CoAgSb6 (R-3)

CoAgSb6 was derived from CoCuSn6 (R-3) by replacing Cu by Ag, then replacing Sn by Sb.

We optimised the atoms and lattice with plane-wave PBEsol in our DFT code, keeping the symmetry. For comparison we relaxed it with the hybrid HSE06 (our DFT code), the hybrid HISS+SOC (our DFT code) and the machine-learned potential PET-OMat-S.

Computing times, on virtual CPUs of a shared AMD EPYC server
Method | k-points | One run
PBEsol (our DFT code) | 7×7×7 | 72 s on 1 CPU
r2SCAN (our DFT code) | 7×7×7 | 46 s on 1 CPU
HSE06 (our DFT code) | 6×6×6 | 47 s on 8 CPUs
HISS+SOC (our DFT code) | 6×6×6 | 5.7 min on 16 CPUs
PET-OMat-S | n/a | under 1 s on 1 CPU
One run is the wall time to compute the 8-atom cell from scratch, at fixed geometry with those k-points, plus any analysis of its bands, orbitals and charges, which differs between methods.

A machine-learned potential finds that this structure, once disturbed, distorts and gains at least 65 meV per atom. The properties listed below are for a state with no moment on Co. HSE06 tends to make a metal's bands too wide and its moments too large, so a GGA is often nearer to measurement. HISS+SOC tends to make a metal's bands too wide and its moments too large, so a GGA is often nearer to measurement. HISS is a doubly range-separated hybrid on PBE, with exact exchange only at middle range. The density of states is a broadened average over interpolated bands, and can be 20% or more from the value at the Fermi level itself.

Method | Formation energy (eV/atom) | Volume per atom (Å³) | Density of states at E_F (states/eV per atom) | Highest phonon at Γ (cm⁻¹)
PBEsol | 0.043 | 23.82 | 0.60 | 229
HSE06 | 0.155 | 24.26 | 0.43 | 227
HISS+SOC | n/a | 24.14 | 0.41 | n/a
PET-OMat-S | 0.080 | 25.11 | n/a | 207

It has no band gap in PBEsol. It has none in HSE06 or HISS+SOC either.

At 0 K, PBEsol finds it unstable against strain, though PBEsol in the program VASP finds no imaginary vibration at the zone centre. In PBEsol it is unstable against its elements.

The crystal is trigonal (R-3). Its primitive cell in extended XYZ format, in Å:
8
Lattice="3.1988 1.8468 5.3752 -3.1988 1.8468 5.3752 0 -3.6936 5.3752" pbc="T T T"
Co 0 0 0
Ag 0 0 8.063
Sb -1.333 2.107 9.348
Sb 1.333 -2.107 6.778
Sb 2.491 0.101 9.348
Sb -2.491 -0.101 6.778
Sb -1.158 -2.207 9.348
Sb 1.158 2.207 6.778